Relaxed structures: Cd2SnO4

In Cd2SnO4, every Cd atom was replaced by Mg or Ca. Each began in the structure of Cd2SnO4, and the atoms and the lattice relaxed within its symmetry.

Cd2SnO4 (Pbam), relaxed in r2SCAN+rVV10:
{"group": "Pbam", "cell": {"a": 5.576, "b": 9.874, "c": 3.191}, "sites": [["Cd", "4g", 0.0607, 0.3233, 0], ["O", "4g", 0.2346, 0.041, 0], ["O", "4h", 0.136, 0.8074, 0.5], ["Sn", "2b", 0, 0, 0.5]]}

Mg2SnO4 (Pbam), relaxed in r2SCAN:
{"group": "Pbam", "cell": {"a": 5.148, "b": 9.828, "c": 3.069}, "sites": [["Mg", "4g", 0.0193, 0.288, 0], ["O", "4g", 0.21, 0.0885, 0], ["O", "4h", 0.2193, 0.8242, 0.5], ["Sn", "2b", 0, 0, 0.5]]}

Ca2SnO4 (Pbam), relaxed in r2SCAN:
{"group": "Pbam", "cell": {"a": 5.745, "b": 9.713, "c": 3.266}, "sites": [["Ca", "4g", 0.0703, 0.3183, 0], ["O", "4g", 0.2274, 0.0484, 0], ["O", "4h", 0.1357, 0.8072, 0.5], ["Sn", "2b", 0, 0, 0.5]]}

Ca2SnO4 (Pbam), relaxed in r2SCAN+rVV10:
{"group": "Pbam", "cell": {"a": 5.731, "b": 9.666, "c": 3.259}, "sites": [["Ca", "4g", 0.0706, 0.3185, 0], ["O", "4g", 0.2277, 0.0486, 0], ["O", "4h", 0.1358, 0.8066, 0.5], ["Sn", "2b", 0, 0, 0.5]]}

Mg2SnO4 (Pbam), held on the lattice of Cd2SnO4, relaxed in r2SCAN:
{"group": "Pbam", "cell": {"a": 5.588, "b": 9.934, "c": 3.2}, "sites": [["Mg", "4g", 0.0144, 0.2876, 0], ["O", "4g", 0.1873, 0.0953, 0], ["O", "4h", 0.2254, 0.8304, 0.5], ["Sn", "2b", 0, 0, 0.5]]}

Mg2SnO4 (Pbam), held on the lattice of Cd2SnO4, relaxed in PBEsol:
{"group": "Pbam", "cell": {"a": 5.571, "b": 9.929, "c": 3.199}, "sites": [["Mg", "4g", 0.0147, 0.2873, 0], ["O", "4g", 0.19, 0.0948, 0], ["O", "4h", 0.2232, 0.8285, 0.5], ["Sn", "2b", 0, 0, 0.5]]}
